Computed properties of In3Al3PAs5 (P3m1)

The starting structure is that of InAs (P6_3mc), with 1/6 of the As replaced by P and 1/2 of the In replaced by Al in one ordered arrangement.

Method
PBE: plane-wave DFT (VASP), gave the structure
HSE06@PBE: hybrid DFT (GPAW), at the PBE geometry
PET-OMat-S: machine-learned potential, relaxed for itself
LAK: meta-GGA DFT (VASP), at the PBE geometry

Computing times, on virtual CPUs of a shared server
Method | k-points | One run
PBE (VASP) | 8×8×2 | not given
LAK (VASP) | 8×8×2 | not given
HSE06@PBE (GPAW) | 5×5×1 | 91 s on 4 CPUs
PET-OMat-S | n/a | under 1 s on 1 CPU
One run is the wall time to compute the 12-atom cell from scratch, at fixed geometry with those k-points, plus any analysis of its bands, orbitals and charges, which differs between methods.

The formation energy's elemental references include orthorhombic P.

Structure
The crystal is trigonal (P3m1). Its primitive cell in extended XYZ format, in Å:
12
Lattice="4.1735 0 0 -2.0868 3.6144 0 0 0 20.6152" pbc="T T T"
Al 0 0 3.379
Al 0 0 10.32
Al 0 0 17.265
P 0 0 19.652
As 0 0 5.86
As 2.087 1.205 2.611
As 0 0 12.801
As 2.087 1.205 9.553
As 2.087 1.205 16.491
In 2.087 1.205 20.546
In 2.087 1.205 6.877
In 2.087 1.205 13.818

Stability
At 0 K, PET-OMat-S finds no imaginary vibration in a supercell of 48 atoms.

Properties
Property | Method and value
Band gap (eV) | PBE gives 0.49, HSE06@PBE gives 1.13, LAK gives 1.39
Formation energy (eV/atom) | PBE gives −0.341, PET-OMat-S gives −0.339
Volume per atom (Å³) | PBE gives 25.91, PET-OMat-S gives 25.92
Bulk modulus (GPa) | PET-OMat-S gives 58
Harmonic-mean electron mass (m_e) | PBE gives 0.051
Harmonic-mean hole mass (m_e) | PBE gives 0.13

In PBE the gap is direct; the valence edge is mainly As p; the conduction edge is mainly As s and In s. The tight-binding model GFN1-xTB has no result, as it failed a test of convergence.